Relaxed structures: Ni3Fe

In Ni3Fe, every Fe atom was replaced by Nb or Os. Each began in the structure of Ni3Fe, and the atoms and the lattice relaxed within its symmetry.

Ni3Os (I4/mmm), held on the lattice of Ni3Fe, spin-polarized, relaxed in PBE (VASP):
{"group": "I4/mmm", "cell": {"a": 3.54, "c": 7.083}, "sites": [["Ni", "2b", 0, 0, 0.5], ["Ni", "4d", 0, 0.5, 0.25], ["Os", "2a", 0, 0, 0]]}
